Relaxed structures: Fe2SbTe

A uniaxial stress strained Fe2SbTe along [0001]. Positive strain is tensile. The atoms and the rest of the lattice relaxed, so that the only stress is the imposed one.

Fe2SbTe (P-6m2), -1.6% uniaxial strain along [0001], spin-polarized, relaxed in PBEsol (VASP):
{"group": "P-6m2", "cell": {"a": 3.988, "c": 4.857}, "sites": [["Fe", "2g", 0, 0, 0.2496], ["Sb", "1f", "2/3", "1/3", 0.5], ["Te", "1c", "1/3", "2/3", 0]]}

Fe2SbTe (P-6m2), -0.8% uniaxial strain along [0001], spin-polarized, relaxed in PBEsol (VASP):
{"group": "P-6m2", "cell": {"a": 3.978, "c": 4.897}, "sites": [["Fe", "2g", 0, 0, 0.2495], ["Sb", "1f", "2/3", "1/3", 0.5], ["Te", "1c", "1/3", "2/3", 0]]}

Fe2SbTe (P-6m2), +0.8% uniaxial strain along [0001], spin-polarized, relaxed in PBEsol (VASP):
{"group": "P-6m2", "cell": {"a": 3.958, "c": 4.976}, "sites": [["Fe", "2g", 0, 0, 0.2494], ["Sb", "1f", "2/3", "1/3", 0.5], ["Te", "1c", "1/3", "2/3", 0]]}

Fe2SbTe (P-6m2), +1.6% uniaxial strain along [0001], spin-polarized, relaxed in PBEsol (VASP):
{"group": "P-6m2", "cell": {"a": 3.948, "c": 5.015}, "sites": [["Fe", "2g", 0, 0, 0.2494], ["Sb", "1f", "2/3", "1/3", 0.5], ["Te", "1c", "1/3", "2/3", 0]]}

Fe2SbTe (P-6m2), +1.6% uniaxial strain along [0001], other dimensions held, spin-polarized, relaxed in PBEsol (VASP):
{"group": "P-6m2", "cell": {"a": 3.968, "c": 5.015}, "sites": [["Fe", "2g", 0, 0, 0.2496], ["Sb", "1f", "2/3", "1/3", 0.5], ["Te", "1c", "1/3", "2/3", 0]]}
